La2InGaO6 (R-3)

This crystal was built from LaGaO3 (R3c) by replacing 50% of the Ga by In in an ordered pattern.

How was it computed?
VASP relaxed the cell in PBEsol, with PBE PAW potentials (O, Ga_d, In_d, La), a 520 eV cutoff, Gaussian smearing of 0.02 eV. A copy was also relaxed with the machine-learned potential SevenNet-0.

Computing times, on virtual CPUs of a shared server
Method | k-points | One run
PBEsol (VASP) | 6×6×6 | 3.7 min on 1 CPU
SevenNet-0 | n/a | under 1 s on 1 CPU
One run is the wall time to compute the 10-atom cell from scratch, at fixed geometry with those k-points, plus any analysis of its bands, orbitals and charges, which differs between methods.

In PBEsol, the valence edge lies off the points of symmetry and was only roughly located, which at times puts the hole mass 10% or more off.

Where are the atoms?
The crystal is trigonal, R-3 (No. 148, hexagonal axes), with a = 5.725 Å, c = 13.544 Å. Its sites are O 18f (0.0877, 0.3527, 0.0837); In 3a (0, 0, 0); Ga 3b (0, 0, 1/2); La 6c (0, 0, 0.2554). La has 3 O at 2.36 Å; In has 6 O at 2.15 Å; Ga has 6 O at 1.99 Å.

What does the calculation predict?
Property | Method and value
Band gap (eV) | PBEsol gives 3.33
Formation energy (eV/atom) | PBEsol gives −2.681, SevenNet-0 gives −2.597
Volume per atom (Å³) | PBEsol gives 12.81, SevenNet-0 gives 13.31
Harmonic-mean electron mass (m_e) | PBEsol gives 0.520
Harmonic-mean hole mass (m_e) | PBEsol gives 1.48

In PBEsol the gap is indirect; the valence edge is mainly O p. The hybrid HSE06@PBE in the program GPAW has no result, as it didn't converge within the allowed steps.

What is known of its stability?
At 0 K, PBEsol finds it unstable against strain, though PBEsol in the program Quantum ESPRESSO finds no imaginary vibration at the zone centre.